Crystal record: MgHfO3 (I4/mcm)

This crystal was built from SrHfO3 (I4/mcm) by replacing Sr by Mg.

Method
PBEsol: plane-wave DFT (VASP), gave the structure
HSEsol: hybrid DFT (our DFT code), at the PBEsol geometry
MACE-MPA-0: machine-learned potential, relaxed for itself
r2SCAN: meta-GGA DFT (our DFT code), relaxed for itself

Computing times, on virtual CPUs of a shared Intel Xeon (Granite Rapids) server
Method | k-points | One run
PBEsol (VASP) | 6×6×6 | not given
r2SCAN (our DFT code) | 6×6×6 | 30 s on 1 CPU
HSEsol (our DFT code) | 4×4×4 | 2.7 min on 1 CPU
MACE-MPA-0 | n/a | under 1 s on 1 CPU
One run is the wall time to compute the 10-atom cell from scratch, at fixed geometry with those k-points, plus any analysis of its bands, orbitals and charges, which differs between methods.

A machine-learned potential finds that this structure, once disturbed, distorts and gains at least 293 meV per atom.

Structure
data_MgHfO3
_symmetry_space_group_name_H-M 'I4/mcm'
_symmetry_Int_Tables_number 140
_cell_length_a 5.512
_cell_length_b 5.512
_cell_length_c 7.933
_cell_angle_alpha 90
_cell_angle_beta 90
_cell_angle_gamma 90
loop_
_atom_site_label
_atom_site_fract_x
_atom_site_fract_y
_atom_site_fract_z
O1 0.3392 0.1608 0
O2 0 0 0.25
Mg1 0 0.5 0.25
Hf1 0 0 0

Hf has 6 O at 1.98 to 2.07 Å; Mg has 8 O at 2.35 to 2.76 Å.

Stability
At 0 K, PBEsol finds it unstable, with imaginary vibration at the zone centre (down to 278i cm⁻¹).

Properties
Band gap (eV): PBEsol gives 2.07, HSEsol gives 3.53, r2SCAN gives 2.75
Formation energy (eV/atom): PBEsol gives −2.978, MACE-MPA-0 gives −3.011, r2SCAN gives −3.070
Volume per atom (Å³): PBEsol gives 12.05, MACE-MPA-0 gives 12.42, r2SCAN gives 12.23
Harmonic-mean electron mass (m_e): PBEsol gives 0.322, r2SCAN gives 0.351
Long-wavelength refractive index: PBEsol gives 2.13

In PBEsol the gap is direct; the valence edge is mainly O p; the conduction edge is mainly Mg s and O s.